Relaxed structures: Hf4CN3

In Hf4CN3, every Hf atom was replaced by Ti or Zr. Each began in the structure of Hf4CN3, and the atoms and the lattice relaxed within its symmetry.

Zr4CN3 (R-3m), relaxed in PBEsol (VASP):
{"group": "R-3m", "cell": {"a": 3.243, "c": 31.77}, "sites": [["C", "3a", 0, 0, 0], ["N", "3b", 0, 0, 0.5], ["N", "6c", 0, 0, 0.2487], ["Zr", "6c", 0, 0, 0.1258], ["Zr", "6c", 0, 0, 0.3749]]}

Ti4CN3 (R-3m), held on the lattice of Hf4CN3, relaxed in PBEsol (VASP):
{"group": "R-3m", "cell": {"a": 3.198, "c": 31.315}, "sites": [["C", "3a", 0, 0, 0], ["N", "3b", 0, 0, 0.5], ["N", "6c", 0, 0, 0.2483], ["Ti", "6c", 0, 0, 0.1256], ["Ti", "6c", 0, 0, 0.3741]]}
